Relaxed structures: Ta2N2SO

In Ta2N2SO, every N atom was replaced by P, As or Sb. Each began in the structure of Ta2N2SO, and the atoms and the lattice relaxed within its symmetry.

Ta2N2SO (P-1), relaxed in PBEsol (VASP):
{"group": "P-1", "cell": {"a": 5.126, "b": 5.309, "c": 5.415, "alpha": 85.42, "beta": 82.67, "gamma": 81.76}, "sites": [["N", "2i", 0.0391, 0.267, 0.4835], ["N", "2i", 0.0678, 0.2459, 0.9829], ["O", "2i", 0.4259, 0.6719, 0.8501], ["S", "2i", 0.4244, 0.8409, 0.3297], ["Ta", "2i", 0.1587, 0.9523, 0.73], ["Ta", "2i", 0.1967, 0.5096, 0.2115]]}
